Relaxed structures from a DFT study of Ce on W's site in WS2 (P63/mmc)

They can include metastable forms and reference structures, such as a clean host or a free molecule. Learned potentials proposed many of the starting structures, and made any amorphous part.

A periodic cell (CeS36W17), relaxed in r2SCAN+rVV10:
54
Lattice="9.5115 0 0 4.7557 8.2372 0 0 0 12.4942" pbc="T T T"
S 1.761 0.821 1.494
S 7.746 0.815 1.486
S 9.516 3.859 1.496
S 7.947 6.42 1.546
S 4.754 0.909 1.556
S 3.178 3.669 1.577
S 6.353 3.669 1.579
S 4.765 6.419 1.58
S 11.087 6.413 1.553
W 3.208 1.813 3.121
W 6.283 1.812 3.12
Ce 9.493 1.814 3.112
W 4.758 4.578 3.12
W 7.923 4.638 3.119
W 11.098 4.62 3.119
W 6.393 7.286 3.12
W 9.508 7.32 3.121
W 12.633 7.281 3.121
S 1.754 0.824 4.742
S 7.753 0.817 4.749
S 4.756 0.909 4.686
S 3.178 3.669 4.664
S 6.353 3.669 4.661
S 9.516 3.855 4.739
S 4.766 6.42 4.661
S 7.947 6.419 4.695
S 11.087 6.412 4.687
S 3.17 1.827 7.81
S 6.34 1.828 7.81
S 9.511 1.828 7.811
S 4.755 4.574 7.811
S 7.925 4.574 7.81
S 11.096 4.574 7.809
S 6.341 7.321 7.812
S 9.512 7.321 7.81
S 12.681 7.321 7.81
W 1.591 0.921 9.37
W 4.761 0.92 9.368
W 7.931 0.92 9.368
W 3.175 3.665 9.368
W 6.346 3.665 9.369
W 9.517 3.666 9.366
W 4.761 6.412 9.367
W 7.932 6.412 9.368
W 11.102 6.412 9.367
S 3.169 1.831 10.927
S 6.339 1.83 10.927
S 9.51 1.832 10.925
S 4.754 4.576 10.925
S 7.926 4.577 10.924
S 11.094 4.577 10.925
S 6.339 7.322 10.926
S 9.511 7.323 10.926
S 12.68 7.323 10.926

A periodic cell (CeS36W17, atomic moments summing to 1.7 μB), relaxed in r2SCAN+rVV10:
54
Lattice="9.5115 0 0 4.7557 8.2372 0 0 0 12.4942" pbc="T T T"
S 1.77 0.812 1.479
S 7.76 0.823 1.48
S 4.768 0.899 1.527
S 9.512 3.873 1.48
S 7.946 6.42 1.529
S 11.085 6.43 1.53
S 3.151 3.653 1.58
S 6.346 3.666 1.574
S 4.759 6.413 1.575
W 3.254 1.782 3.121
W 6.274 1.813 3.119
Ce 9.513 1.83 3.116
W 4.743 4.569 3.12
W 7.906 4.655 3.12
W 11.094 4.672 3.12
W 6.4 7.265 3.12
W 9.509 7.322 3.12
W 12.633 7.275 3.121
S 4.769 0.898 4.714
S 3.151 3.653 4.661
S 6.346 3.666 4.666
S 4.76 6.413 4.665
S 7.946 6.419 4.712
S 11.086 6.429 4.711
S 1.767 0.814 4.759
S 7.763 0.824 4.758
S 9.512 3.871 4.758
S 3.171 1.83 7.809
S 6.34 1.83 7.809
S 9.511 1.83 7.807
S 4.754 4.575 7.807
S 7.924 4.575 7.81
S 11.097 4.576 7.809
S 6.34 7.321 7.81
S 9.511 7.322 7.809
S 12.682 7.321 7.809
W 1.589 0.92 9.368
W 4.76 0.919 9.368
W 7.931 0.919 9.368
W 3.175 3.665 9.368
W 6.343 3.665 9.368
W 9.516 3.665 9.367
W 4.759 6.409 9.367
W 7.93 6.41 9.367
W 11.101 6.411 9.367
S 3.17 1.831 10.927
S 6.34 1.831 10.927
S 9.511 1.831 10.928
S 4.754 4.575 10.928
S 7.925 4.576 10.925
S 11.097 4.577 10.926
S 6.339 7.321 10.925
S 9.511 7.321 10.926
S 12.682 7.321 10.926

A periodic cell (CeS36W17, charge +2, atomic moments summing to 3.4 μB), relaxed in r2SCAN+rVV10:
54
Lattice="9.5115 0 0 4.7557 8.2372 0 0 0 12.4942" pbc="T T T"
S 1.772 0.816 1.482
S 7.742 0.814 1.484
S 4.759 0.898 1.517
S 9.515 3.885 1.486
S 7.952 6.429 1.536
S 11.082 6.428 1.524
S 3.163 3.661 1.573
S 6.354 3.661 1.574
S 4.758 6.422 1.576
W 3.25 1.798 3.118
W 6.251 1.8 3.116
Ce 9.503 1.824 3.114
W 4.751 4.573 3.12
W 7.913 4.655 3.119
W 11.108 4.659 3.122
W 6.403 7.271 3.121
W 9.516 7.327 3.12
W 12.611 7.261 3.124
S 4.764 0.896 4.72
S 3.165 3.657 4.666
S 6.353 3.658 4.664
S 4.761 6.421 4.666
S 7.956 6.421 4.704
S 11.08 6.422 4.719
S 1.774 0.813 4.75
S 7.749 0.813 4.752
S 9.516 3.87 4.754
S 3.168 1.831 7.816
S 6.34 1.831 7.816
S 9.509 1.832 7.815
S 4.753 4.577 7.815
S 7.924 4.576 7.818
S 11.094 4.577 7.817
S 6.337 7.322 7.816
S 9.509 7.322 7.818
S 12.68 7.323 7.816
W 1.59 0.922 9.367
W 4.762 0.921 9.367
W 7.933 0.921 9.368
W 3.176 3.666 9.368
W 6.346 3.667 9.368
W 9.518 3.665 9.369
W 4.761 6.411 9.368
W 7.93 6.411 9.368
W 11.104 6.412 9.37
S 3.17 1.827 10.919
S 6.341 1.828 10.92
S 9.511 1.828 10.921
S 4.755 4.574 10.921
S 7.924 4.572 10.92
S 11.097 4.573 10.92
S 6.339 7.32 10.918
S 9.51 7.319 10.918
S 12.682 7.32 10.92

A periodic cell (CeS36W17, charge +2, atomic moments summing to 1.7 μB), relaxed in r2SCAN+rVV10:
54
Lattice="9.5115 0 0 4.7557 8.2372 0 0 0 12.4942" pbc="T T T"
S 1.775 0.808 1.48
S 7.745 0.809 1.48
S 4.764 0.897 1.524
S 9.515 3.88 1.483
S 7.955 6.421 1.531
S 11.081 6.422 1.523
S 3.159 3.653 1.58
S 6.358 3.658 1.581
S 4.761 6.42 1.576
W 3.252 1.79 3.121
W 6.255 1.797 3.125
Ce 9.508 1.827 3.114
W 4.752 4.573 3.12
W 7.914 4.667 3.123
W 11.101 4.668 3.119
W 6.411 7.265 3.116
W 9.514 7.326 3.12
W 12.611 7.264 3.115
S 4.76 0.899 4.72
S 3.155 3.659 4.66
S 6.355 3.663 4.664
S 4.759 6.424 4.659
S 7.95 6.429 4.709
S 11.083 6.427 4.715
S 1.77 0.814 4.754
S 7.747 0.817 4.756
S 9.512 3.878 4.755
S 3.171 1.827 7.816
S 6.34 1.827 7.816
S 9.511 1.827 7.814
S 4.755 4.573 7.814
S 7.925 4.574 7.815
S 11.096 4.573 7.814
S 6.341 7.32 7.817
S 9.51 7.321 7.816
S 12.682 7.32 7.815
W 1.591 0.921 9.37
W 4.761 0.92 9.37
W 7.932 0.92 9.368
W 3.175 3.666 9.368
W 6.346 3.666 9.368
W 9.517 3.666 9.366
W 4.761 6.412 9.368
W 7.931 6.411 9.368
W 11.102 6.412 9.366
S 3.167 1.831 10.922
S 6.34 1.831 10.921
S 9.509 1.832 10.922
S 4.753 4.577 10.921
S 7.924 4.577 10.919
S 11.094 4.578 10.919
S 6.338 7.322 10.921
S 9.51 7.321 10.92
S 12.679 7.322 10.919

A periodic cell (CeS36W17, charge -2), relaxed in r2SCAN+rVV10:
54
Lattice="9.5115 0 0 4.7557 8.2372 0 0 0 12.4942" pbc="T T T"
S 1.757 0.83 1.465
S 7.757 0.822 1.465
S 4.758 0.909 1.543
S 9.52 3.852 1.464
S 11.09 6.416 1.545
S 3.178 3.668 1.575
S 6.345 3.67 1.57
S 4.762 6.412 1.571
S 7.937 6.414 1.554
W 3.217 1.814 3.12
W 6.284 1.82 3.119
Ce 9.501 1.822 3.113
W 4.76 4.582 3.119
W 7.919 4.618 3.119
W 11.101 4.622 3.119
W 6.373 7.293 3.119
W 9.51 7.322 3.12
W 12.644 7.279 3.12
S 4.759 0.909 4.697
S 3.179 3.669 4.663
S 6.345 3.67 4.666
S 4.763 6.412 4.667
S 7.936 6.413 4.685
S 11.091 6.414 4.695
S 1.749 0.832 4.77
S 7.764 0.824 4.769
S 9.519 3.845 4.769
S 3.17 1.83 7.808
S 6.34 1.831 7.808
S 9.511 1.831 7.807
S 4.755 4.577 7.806
S 7.924 4.575 7.809
S 11.096 4.576 7.807
S 6.339 7.321 7.809
S 9.51 7.322 7.808
S 12.681 7.323 7.807
W 1.591 0.92 9.369
W 4.761 0.921 9.369
W 7.931 0.92 9.369
W 3.176 3.666 9.369
W 6.344 3.665 9.369
W 9.517 3.666 9.369
W 4.759 6.41 9.369
W 7.93 6.41 9.369
W 11.102 6.411 9.368
S 3.17 1.83 10.93
S 6.341 1.829 10.931
S 9.511 1.83 10.93
S 4.755 4.575 10.932
S 7.925 4.574 10.929
S 11.097 4.576 10.929
S 6.339 7.32 10.929
S 9.511 7.32 10.929
S 12.682 7.321 10.929

A periodic cell (CeS36W17, charge -1, atomic moments summing to 0.8 μB), relaxed in r2SCAN+rVV10:
54
Lattice="9.5115 0 0 4.7557 8.2372 0 0 0 12.4942" pbc="T T T"
S 1.759 0.824 1.483
S 7.747 0.816 1.478
S 4.754 0.909 1.549
S 9.516 3.858 1.485
S 7.944 6.419 1.546
S 11.086 6.413 1.548
S 3.18 3.67 1.575
S 6.351 3.669 1.574
S 4.764 6.418 1.575
W 3.212 1.816 3.12
W 6.281 1.816 3.12
Ce 9.496 1.816 3.115
W 4.761 4.581 3.12
W 7.92 4.634 3.12
W 11.102 4.62 3.12
W 6.388 7.286 3.12
W 9.509 7.321 3.12
W 12.637 7.277 3.12
S 4.755 0.908 4.692
S 3.18 3.67 4.666
S 6.351 3.668 4.666
S 4.765 6.417 4.666
S 7.944 6.418 4.694
S 11.087 6.411 4.692
S 1.756 0.825 4.754
S 7.751 0.816 4.759
S 9.517 3.853 4.752
S 3.17 1.83 7.808
S 6.34 1.83 7.808
S 9.511 1.83 7.808
S 4.755 4.576 7.807
S 7.924 4.575 7.809
S 11.096 4.576 7.808
S 6.34 7.322 7.809
S 9.511 7.322 7.809
S 12.681 7.322 7.808
W 1.59 0.92 9.368
W 4.761 0.92 9.368
W 7.931 0.92 9.368
W 3.176 3.666 9.368
W 6.345 3.665 9.368
W 9.517 3.666 9.367
W 4.76 6.41 9.367
W 7.931 6.411 9.368
W 11.102 6.411 9.367
S 3.17 1.83 10.928
S 6.34 1.83 10.928
S 9.51 1.83 10.928
S 4.755 4.576 10.928
S 7.925 4.575 10.926
S 11.096 4.576 10.927
S 6.339 7.321 10.927
S 9.511 7.321 10.927
S 12.681 7.321 10.927

A periodic cell (CeS36W17, charge +1, atomic moments summing to 2.6 μB), relaxed in r2SCAN+rVV10:
54
Lattice="9.5115 0 0 4.7557 8.2372 0 0 0 12.4942" pbc="T T T"
S 1.774 0.812 1.482
S 7.747 0.812 1.483
S 4.765 0.897 1.519
S 9.517 3.881 1.487
S 7.955 6.42 1.533
S 11.079 6.424 1.52
S 3.159 3.655 1.577
S 6.355 3.66 1.579
S 4.76 6.418 1.573
W 3.254 1.793 3.12
W 6.255 1.804 3.127
Ce 9.508 1.826 3.115
W 4.748 4.571 3.12
W 7.911 4.657 3.125
W 11.105 4.666 3.121
W 6.402 7.268 3.114
W 9.515 7.326 3.12
W 12.617 7.262 3.113
S 4.76 0.896 4.724
S 3.157 3.659 4.663
S 6.352 3.663 4.667
S 4.759 6.422 4.66
S 7.949 6.428 4.707
S 11.083 6.428 4.718
S 1.774 0.815 4.751
S 7.748 0.818 4.754
S 9.514 3.874 4.754
S 3.17 1.829 7.814
S 6.339 1.828 7.814
S 9.51 1.829 7.812
S 4.755 4.574 7.812
S 7.925 4.575 7.814
S 11.095 4.574 7.812
S 6.339 7.32 7.814
S 9.509 7.322 7.815
S 12.682 7.322 7.812
W 1.591 0.92 9.368
W 4.761 0.921 9.37
W 7.932 0.921 9.368
W 3.176 3.666 9.368
W 6.346 3.666 9.368
W 9.517 3.666 9.368
W 4.761 6.412 9.368
W 7.931 6.411 9.368
W 11.103 6.411 9.366
S 3.168 1.83 10.923
S 6.341 1.83 10.923
S 9.51 1.83 10.923
S 4.753 4.576 10.923
S 7.924 4.575 10.921
S 11.096 4.577 10.921
S 6.339 7.321 10.922
S 9.51 7.319 10.921
S 12.679 7.321 10.921

A periodic cell (CeS76W37), relaxed in r2SCAN+rVV10:
114
Lattice="-11.0967 -8.2372 0 -12.6819 5.4914 0 -6.341 0 -12.4942" pbc="T T T"
S -15.645 -7.439 -10.986
S -17.438 -4.335 -10.985
S -8.133 0.796 -10.987
S -23.749 -4.584 -10.938
S -20.593 -4.579 -10.914
S -14.279 -4.585 -10.913
S -25.279 -1.858 -10.938
S -9.578 -1.887 -10.938
S -22.163 -1.832 -10.938
S -12.705 -1.849 -10.938
S -19.039 -1.742 -10.939
S -15.838 -1.749 -10.938
S -23.796 0.893 -10.938
S -20.62 0.943 -10.938
S -17.443 0.947 -10.939
S -14.268 0.917 -10.947
S -11.173 0.889 -10.939
S -15.79 3.611 -10.939
S -19.025 3.676 -10.914
Ce -17.442 -6.407 -9.376
W -14.16 -6.446 -9.371
W -25.319 -3.684 -9.37
W -22.169 -3.664 -9.371
W -12.699 -3.679 -9.371
W -15.833 -3.552 -9.371
W -19.041 -3.548 -9.371
W -8.012 -0.986 -9.372
W -23.735 -0.93 -9.371
W -20.614 -0.87 -9.371
W -17.44 -0.862 -9.371
W -14.26 -0.886 -9.37
W -11.14 -0.941 -9.371
W -22.228 1.804 -9.371
W -15.834 1.812 -9.37
W -12.709 1.825 -9.37
W -9.613 1.795 -9.372
W -19.031 1.853 -9.371
W -17.356 4.506 -9.371
S -15.649 -7.437 -7.759
S -20.593 -4.58 -7.829
S -14.279 -4.585 -7.828
S -11.113 -4.598 -7.804
S -17.438 -4.339 -7.759
S -25.279 -1.858 -7.803
S -9.578 -1.886 -7.804
S -22.163 -1.832 -7.803
S -12.705 -1.849 -7.804
S -19.039 -1.742 -7.803
S -15.839 -1.749 -7.802
S -8.13 0.798 -7.759
S -20.62 0.943 -7.803
S -17.443 0.947 -7.802
S -14.267 0.918 -7.793
S -11.171 0.889 -7.804
S -15.791 3.612 -7.802
S -19.026 3.677 -7.829
S -12.652 3.653 -7.803
S -17.437 -6.406 -4.69
S -14.264 -6.407 -4.685
S -11.096 -6.406 -4.68
S -22.193 -3.659 -4.684
S -19.024 -3.659 -4.687
S -15.851 -3.66 -4.687
S -12.681 -3.662 -4.684
S -9.512 -3.662 -4.683
S -20.609 -0.915 -4.683
S -17.437 -0.916 -4.686
S -14.266 -0.915 -4.685
S -11.096 -0.915 -4.686
S -7.926 -0.917 -4.687
S -4.754 -0.916 -4.687
S -19.023 1.831 -4.685
S -15.852 1.83 -4.685
S -12.682 1.832 -4.684
S -9.513 1.831 -4.687
S -14.267 4.578 -4.684
W -12.682 -7.322 -3.121
W -20.608 -4.576 -3.125
W -17.437 -4.575 -3.127
W -14.267 -4.576 -3.124
W -11.096 -4.575 -3.12
W -7.926 -4.576 -3.122
W -22.192 -1.83 -3.12
W -19.022 -1.83 -3.124
W -15.852 -1.83 -3.125
W -12.681 -1.83 -3.124
W -9.511 -1.83 -3.124
W -6.34 -1.83 -3.124
W -17.438 0.915 -3.124
W -14.267 0.916 -3.124
W -11.096 0.915 -3.124
W -7.926 0.915 -3.128
W -4.754 0.915 -3.127
W -15.852 3.661 -3.124
W -12.681 3.662 -3.123
S -14.269 -6.406 -1.562
S -11.096 -6.407 -1.557
S -22.192 -3.663 -1.561
S -19.022 -3.661 -1.563
S -15.852 -3.661 -1.564
S -12.683 -3.659 -1.561
S -9.51 -3.659 -1.56
S -6.341 -3.661 -1.562
S -20.606 -0.915 -1.56
S -17.437 -0.915 -1.563
S -14.267 -0.915 -1.563
S -11.096 -0.915 -1.562
S -7.925 -0.914 -1.565
S -4.755 -0.914 -1.563
S -15.853 1.83 -1.563
S -12.682 1.831 -1.562
S -9.51 1.83 -1.565
S -6.341 1.831 -1.568
S -14.267 4.575 -1.561

A periodic cell (CeS76W37, charge -2), relaxed in r2SCAN+rVV10:
114
Lattice="-11.0967 -8.2372 0 -12.6819 5.4914 0 -6.341 0 -12.4942" pbc="T T T"
S -15.659 -7.429 -11.014
S -17.436 -4.352 -11.015
S -8.118 0.805 -11.015
S -23.76 -4.581 -10.936
S -20.602 -4.574 -10.919
S -14.269 -4.578 -10.919
S -9.558 -1.872 -10.94
S -25.302 -1.848 -10.939
S -22.172 -1.829 -10.936
S -19.036 -1.766 -10.939
S -15.838 -1.77 -10.941
S -12.694 -1.84 -10.935
S -23.788 0.9 -10.936
S -20.617 0.936 -10.936
S -17.438 0.935 -10.935
S -14.265 0.917 -10.944
S -11.152 0.9 -10.939
S -15.807 3.623 -10.94
S -19.024 3.667 -10.918
Ce -17.438 -6.404 -9.376
W -14.179 -6.424 -9.372
W -25.334 -3.674 -9.372
W -22.18 -3.66 -9.372
W -12.688 -3.67 -9.371
W -19.048 -3.574 -9.372
W -15.824 -3.574 -9.372
W -7.987 -0.981 -9.372
W -23.748 -0.928 -9.372
W -20.609 -0.879 -9.372
W -17.436 -0.881 -9.372
W -14.262 -0.891 -9.372
W -11.123 -0.93 -9.371
W -22.22 1.815 -9.371
W -19.026 1.844 -9.372
W -15.832 1.82 -9.372
W -12.701 1.824 -9.371
W -9.595 1.815 -9.372
W -17.378 4.513 -9.372
S -20.602 -4.574 -7.825
S -14.27 -4.578 -7.825
S -11.106 -4.592 -7.807
S -9.557 -1.871 -7.803
S -25.303 -1.847 -7.804
S -22.172 -1.829 -7.807
S -19.035 -1.766 -7.805
S -15.838 -1.77 -7.803
S -12.694 -1.84 -7.808
S -20.616 0.936 -7.807
S -17.438 0.935 -7.809
S -14.266 0.918 -7.8
S -11.151 0.9 -7.804
S -15.807 3.624 -7.804
S -19.024 3.667 -7.826
S -12.663 3.657 -7.808
S -15.663 -7.428 -7.733
S -17.436 -4.356 -7.732
S -8.114 0.807 -7.732
S -17.437 -6.406 -4.692
S -14.264 -6.405 -4.686
S -11.096 -6.406 -4.681
S -22.193 -3.659 -4.685
S -19.026 -3.66 -4.686
S -15.85 -3.66 -4.687
S -12.68 -3.661 -4.685
S -9.513 -3.662 -4.684
S -20.609 -0.915 -4.684
S -17.438 -0.915 -4.686
S -14.266 -0.915 -4.685
S -11.096 -0.916 -4.686
S -7.925 -0.918 -4.687
S -4.756 -0.917 -4.686
S -19.023 1.831 -4.686
S -15.852 1.831 -4.685
S -12.682 1.831 -4.686
S -9.512 1.833 -4.687
S -14.267 4.578 -4.685
W -12.682 -7.321 -3.121
W -20.609 -4.575 -3.123
W -17.437 -4.575 -3.128
W -14.267 -4.575 -3.124
W -11.096 -4.576 -3.12
W -7.925 -4.576 -3.124
W -22.193 -1.83 -3.12
W -19.023 -1.83 -3.124
W -15.852 -1.831 -3.125
W -12.681 -1.83 -3.123
W -9.51 -1.83 -3.124
W -6.34 -1.831 -3.123
W -17.438 0.916 -3.124
W -14.266 0.916 -3.124
W -11.096 0.916 -3.125
W -7.926 0.915 -3.129
W -4.755 0.916 -3.127
W -15.852 3.662 -3.124
W -12.682 3.661 -3.125
S -14.269 -6.405 -1.562
S -11.096 -6.406 -1.556
S -22.194 -3.663 -1.561
S -19.021 -3.661 -1.563
S -15.853 -3.661 -1.563
S -12.684 -3.66 -1.561
S -9.509 -3.66 -1.561
S -6.34 -3.661 -1.561
S -20.606 -0.913 -1.561
S -17.436 -0.915 -1.563
S -14.267 -0.915 -1.563
S -11.095 -0.914 -1.562
S -7.925 -0.914 -1.564
S -4.754 -0.913 -1.563
S -15.852 1.831 -1.563
S -12.681 1.831 -1.562
S -9.51 1.829 -1.564
S -6.341 1.831 -1.567
S -14.266 4.575 -1.561

A periodic cell (CeS76W37, charge -1, atomic moments summing to 0.8 μB), relaxed in r2SCAN+rVV10:
114
Lattice="-11.0967 -8.2372 0 -12.6819 5.4914 0 -6.341 0 -12.4942" pbc="T T T"
S -15.652 -7.434 -10.996
S -17.437 -4.342 -10.995
S -8.127 0.8 -10.996
S -23.755 -4.582 -10.936
S -20.597 -4.577 -10.915
S -14.273 -4.581 -10.915
S -25.291 -1.853 -10.937
S -9.568 -1.88 -10.939
S -22.169 -1.83 -10.935
S -19.039 -1.751 -10.937
S -15.837 -1.759 -10.938
S -12.698 -1.845 -10.936
S -23.791 0.896 -10.936
S -20.619 0.939 -10.936
S -17.441 0.94 -10.935
S -14.266 0.916 -10.945
S -11.165 0.894 -10.937
S -15.799 3.616 -10.937
S -19.025 3.671 -10.916
Ce -17.435 -6.406 -9.374
W -14.17 -6.434 -9.371
W -25.326 -3.678 -9.37
W -22.173 -3.663 -9.371
W -12.693 -3.674 -9.37
W -19.043 -3.557 -9.371
W -15.828 -3.563 -9.371
W -8 -0.985 -9.371
W -23.743 -0.928 -9.37
W -20.614 -0.874 -9.37
W -17.437 -0.873 -9.37
W -14.259 -0.889 -9.37
W -11.131 -0.936 -9.371
W -22.224 1.81 -9.371
W -15.832 1.815 -9.371
W -12.707 1.826 -9.371
W -9.606 1.803 -9.371
W -19.028 1.85 -9.371
W -17.367 4.51 -9.371
S -20.597 -4.577 -7.827
S -14.273 -4.581 -7.826
S -11.109 -4.594 -7.805
S -25.291 -1.852 -7.804
S -9.568 -1.879 -7.803
S -22.169 -1.83 -7.805
S -19.039 -1.752 -7.804
S -15.836 -1.759 -7.803
S -12.698 -1.845 -7.805
S -20.618 0.94 -7.805
S -17.441 0.94 -7.807
S -14.266 0.917 -7.796
S -11.164 0.895 -7.804
S -15.799 3.616 -7.804
S -19.025 3.671 -7.826
S -12.658 3.655 -7.805
S -15.654 -7.433 -7.747
S -17.437 -4.346 -7.748
S -8.125 0.801 -7.749
S -17.437 -6.406 -4.69
S -14.264 -6.406 -4.685
S -11.096 -6.406 -4.681
S -22.193 -3.659 -4.684
S -19.024 -3.66 -4.686
S -15.85 -3.66 -4.686
S -12.681 -3.661 -4.684
S -9.512 -3.661 -4.683
S -20.609 -0.915 -4.684
S -17.437 -0.915 -4.686
S -14.266 -0.915 -4.684
S -11.096 -0.915 -4.685
S -7.925 -0.917 -4.686
S -4.755 -0.917 -4.686
S -19.023 1.831 -4.686
S -15.852 1.831 -4.685
S -12.682 1.831 -4.684
S -9.513 1.832 -4.686
S -14.267 4.578 -4.684
W -12.682 -7.322 -3.121
W -20.608 -4.575 -3.123
W -17.437 -4.575 -3.127
W -14.267 -4.576 -3.123
W -11.097 -4.576 -3.12
W -7.925 -4.575 -3.124
W -22.193 -1.83 -3.12
W -19.023 -1.83 -3.124
W -15.852 -1.831 -3.124
W -12.681 -1.83 -3.123
W -9.511 -1.83 -3.124
W -6.34 -1.831 -3.123
W -17.438 0.915 -3.125
W -14.267 0.915 -3.123
W -11.097 0.916 -3.123
W -7.926 0.916 -3.127
W -4.755 0.915 -3.126
W -15.852 3.661 -3.123
W -12.682 3.662 -3.124
S -14.269 -6.406 -1.562
S -11.096 -6.406 -1.557
S -22.193 -3.662 -1.561
S -19.022 -3.661 -1.563
S -15.852 -3.661 -1.563
S -12.683 -3.66 -1.561
S -9.509 -3.66 -1.561
S -6.34 -3.661 -1.562
S -20.606 -0.914 -1.561
S -17.436 -0.915 -1.563
S -14.267 -0.915 -1.563
S -11.096 -0.915 -1.562
S -7.925 -0.914 -1.564
S -4.755 -0.914 -1.563
S -15.852 1.83 -1.563
S -12.682 1.831 -1.562
S -9.51 1.83 -1.564
S -6.341 1.831 -1.566
S -14.267 4.575 -1.561

A periodic cell (CeS36W17), relaxed in HSE06:
54
Lattice="9.5115 0 0 4.7557 8.2372 0 0 0 12.4942" pbc="T T T"
S 1.76 0.82 1.504
S 7.745 0.814 1.496
S 9.515 3.858 1.506
S 4.753 0.908 1.566
S 3.177 3.668 1.587
S 6.352 3.668 1.589
S 4.764 6.418 1.59
S 7.946 6.419 1.556
S 11.086 6.412 1.563
W 3.208 1.813 3.121
W 6.283 1.812 3.12
Ce 9.493 1.814 3.112
W 4.758 4.579 3.12
W 7.923 4.638 3.119
W 11.098 4.62 3.119
W 6.394 7.286 3.12
W 9.508 7.32 3.121
W 12.633 7.281 3.121
S 1.752 0.823 4.731
S 7.751 0.816 4.739
S 4.754 0.908 4.676
S 3.176 3.668 4.654
S 6.352 3.668 4.651
S 9.514 3.854 4.729
S 4.764 6.419 4.651
S 7.946 6.418 4.685
S 11.086 6.411 4.677
S 3.171 1.828 7.82
S 6.342 1.829 7.82
S 9.513 1.829 7.821
S 4.756 4.575 7.821
S 7.927 4.575 7.82
S 11.098 4.575 7.819
S 6.343 7.322 7.822
S 9.513 7.322 7.82
S 12.682 7.322 7.82
W 1.591 0.92 9.37
W 4.761 0.92 9.368
W 7.931 0.92 9.368
W 3.175 3.665 9.368
W 6.346 3.665 9.369
W 9.517 3.666 9.366
W 4.761 6.412 9.367
W 7.932 6.412 9.368
W 11.102 6.412 9.367
S 3.17 1.832 10.917
S 6.34 1.831 10.916
S 9.511 1.833 10.915
S 4.755 4.577 10.915
S 7.927 4.578 10.914
S 11.095 4.578 10.915
S 6.34 7.324 10.916
S 9.512 7.324 10.916
S 12.681 7.324 10.915

A periodic cell (CeS36W17, charge -1, net moment 1 μB), relaxed in HSE06:
54
Lattice="9.5115 0 0 4.7557 8.2372 0 0 0 12.4942" pbc="T T T"
S 1.758 0.823 1.493
S 7.745 0.815 1.488
S 9.515 3.857 1.495
S 4.753 0.908 1.559
S 3.179 3.669 1.585
S 6.349 3.668 1.584
S 4.763 6.416 1.585
S 7.943 6.418 1.556
S 11.085 6.412 1.558
W 3.212 1.816 3.12
W 6.281 1.816 3.12
Ce 9.496 1.816 3.115
W 4.761 4.581 3.12
W 7.921 4.634 3.12
W 11.102 4.62 3.12
W 6.388 7.286 3.12
W 9.509 7.321 3.12
W 12.637 7.277 3.12
S 1.754 0.824 4.744
S 7.75 0.815 4.749
S 4.754 0.907 4.682
S 3.179 3.669 4.655
S 6.35 3.667 4.656
S 9.516 3.852 4.742
S 4.764 6.417 4.656
S 7.943 6.417 4.684
S 11.086 6.41 4.682
S 3.171 1.831 7.818
S 6.341 1.831 7.818
S 9.512 1.831 7.818
S 4.756 4.577 7.817
S 7.926 4.576 7.819
S 11.097 4.577 7.818
S 6.341 7.322 7.819
S 9.512 7.323 7.819
S 12.682 7.323 7.818
W 1.59 0.92 9.368
W 4.761 0.92 9.368
W 7.931 0.92 9.368
W 3.176 3.666 9.368
W 6.345 3.665 9.368
W 9.516 3.666 9.367
W 4.76 6.41 9.367
W 7.931 6.411 9.368
W 11.102 6.411 9.367
S 3.171 1.831 10.918
S 6.341 1.831 10.918
S 9.512 1.831 10.917
S 4.756 4.577 10.918
S 7.926 4.576 10.916
S 11.097 4.577 10.917
S 6.34 7.322 10.917
S 9.512 7.322 10.917
S 12.682 7.322 10.917

A periodic cell (CeS36W17, charge -2), relaxed in HSE06:
54
Lattice="9.5115 0 0 4.7557 8.2372 0 0 0 12.4942" pbc="T T T"
S 1.756 0.829 1.475
S 7.756 0.821 1.475
S 9.518 3.851 1.474
S 4.757 0.908 1.553
S 3.176 3.667 1.585
S 6.344 3.668 1.58
S 4.761 6.411 1.581
S 7.936 6.413 1.564
S 11.088 6.415 1.555
W 3.217 1.814 3.12
W 6.284 1.82 3.119
Ce 9.501 1.822 3.113
W 4.76 4.582 3.119
W 7.919 4.618 3.119
W 11.101 4.622 3.119
W 6.374 7.293 3.119
W 9.511 7.322 3.12
W 12.644 7.279 3.12
S 4.758 0.908 4.687
S 3.178 3.669 4.653
S 6.344 3.669 4.656
S 4.761 6.411 4.657
S 7.935 6.412 4.675
S 11.09 6.413 4.685
S 1.748 0.831 4.76
S 7.763 0.823 4.759
S 9.518 3.844 4.759
S 3.172 1.831 7.818
S 6.342 1.832 7.818
S 9.512 1.832 7.817
S 4.756 4.577 7.816
S 7.925 4.576 7.819
S 11.097 4.577 7.817
S 6.34 7.322 7.819
S 9.511 7.323 7.819
S 12.683 7.324 7.817
W 1.59 0.92 9.369
W 4.761 0.92 9.369
W 7.931 0.92 9.369
W 3.176 3.666 9.369
W 6.343 3.665 9.369
W 9.516 3.666 9.369
W 4.759 6.41 9.369
W 7.93 6.41 9.369
W 11.102 6.411 9.368
S 3.171 1.831 10.92
S 6.343 1.83 10.92
S 9.512 1.831 10.92
S 4.756 4.576 10.922
S 7.926 4.576 10.919
S 11.098 4.577 10.919
S 6.34 7.321 10.919
S 9.512 7.321 10.919
S 12.683 7.322 10.919
